Crystal record: SnGe4STe4 (Cm)

The starting structure is that of GeTe (R3m), with 1/5 of the Ge replaced by Sn and 1/5 of the Te replaced by S in one ordered arrangement.

We optimised the atoms and lattice with plane-wave PBE in GPAW, keeping the symmetry. We then ran the hybrid HSE06@PBE (GPAW) on the result. For comparison we relaxed it with the machine-learned potential PET-OMat-S.

Computing times, on virtual CPUs of a shared server
Method | k-points | One run
PBE (GPAW) | 7×7×2 | 3.2 min on 4 CPUs
GLLB-SC (GPAW) | 7×7×2 | 3.2 min on 2 CPUs
HSE06@PBE (GPAW) | 4×4×1 | 1.7 min on 2 CPUs
PET-OMat-S | n/a | under 1 s on 1 CPU
One run is the wall time to compute the 10-atom cell from scratch, at fixed geometry with those k-points, plus any analysis of its bands, orbitals and charges, which differs between methods.

The HSE06@PBE k-mesh misses a band edge, which was reached by a step of 0.42 eV along the PBE bands. Spin-orbit coupling is left out of the properties listed below, though the crystal holds Te. The formation energy's elemental references include the S8 molecule.

{"space_group": "Cm (No. 8)", "abc_angstrom": [7.688, 4.203, 17.232], "angles": [90, 96.75, 90], "sites": [["S", "2a", 0.3554, 0, 0.911], ["Ge", "2a", 0.9816, 0, 0.9874], ["Ge", "2a", 0.5893, 0, 0.8234], ["Ge", "2a", 0.7917, 0, 0.3917], ["Ge", "2a", 0.3871, 0, 0.19], ["Sn", "2a", 0.2063, 0, 0.6067], ["Te", "2a", 0.9413, 0, 0.725], ["Te", "2a", 0.5321, 0, 0.4964], ["Te", "2a", 0.1319, 0, 0.2956], ["Te", "2a", 0.7303, 0, 0.0937]]}

Property | Method and value
Band gap (eV) | PBE gives 0.39, HSE06@PBE gives 0.59
Formation energy (eV/atom) | PBE gives −0.141, PET-OMat-S gives −0.146
Volume per atom (Å³) | PBE gives 27.65, PET-OMat-S gives 28.11
Bulk modulus (GPa) | PET-OMat-S gives 30

In PBE the gap is direct; the conduction edge is mainly Ge p and Te s.

At 0 K, PET-OMat-S finds it unstable, with imaginary vibration in a supercell of 40 atoms (down to 41i cm⁻¹).